Relaxed structures: AlP

Films of AlP with (10-10) faces were cut to different thicknesses. Each has the bulk's composition, and bare surfaces. The in-plane lattice was held at the bulk's, and all atoms relaxed.

The (10-10) surface of AlP (P63mc), 13.4 Å film, relaxed in r2SCAN:
16
Lattice="3.8664 0 0 0 6.3534 0 0 0 24.1482" pbc="T T F"
P 1.933 3.906 6.313
Al 1.933 6.042 7.001
Al 0 3.296 7.515
P 0 0.859 7.607
P 0 4.01 9.814
Al 0 0.037 9.876
Al 1.933 3.236 10.937
P 1.933 0.85 10.97
Al 1.933 0.06 13.211
P 1.933 4.027 13.178
P 0 0.833 14.334
Al 0 3.214 14.273
P 0 4.036 16.541
Al 0 0.119 16.634
Al 1.933 2.866 17.148
P 1.933 0.729 17.835

The (10-10) surface of AlP (P63mc), 16.7 Å film, relaxed in r2SCAN:
20
Lattice="3.8664 0 0 0 6.3534 0 0 0 27.4927" pbc="T T F"
P 1.933 3.894 6.311
Al 1.933 6.031 6.998
Al 0 3.285 7.514
P 0 0.848 7.603
P 0 4 9.813
Al 0 0.026 9.871
Al 1.933 3.231 10.94
P 1.933 0.843 10.965
Al 1.933 0.038 13.198
P 1.933 4.012 13.182
P 0 0.836 14.31
Al 0 3.215 14.295
P 0 4.02 16.528
Al 0 0.054 16.552
Al 1.933 3.203 17.621
P 1.933 0.823 17.68
P 1.933 4.025 19.889
Al 1.933 0.108 19.979
Al 0 2.854 20.495
P 0 0.717 21.182
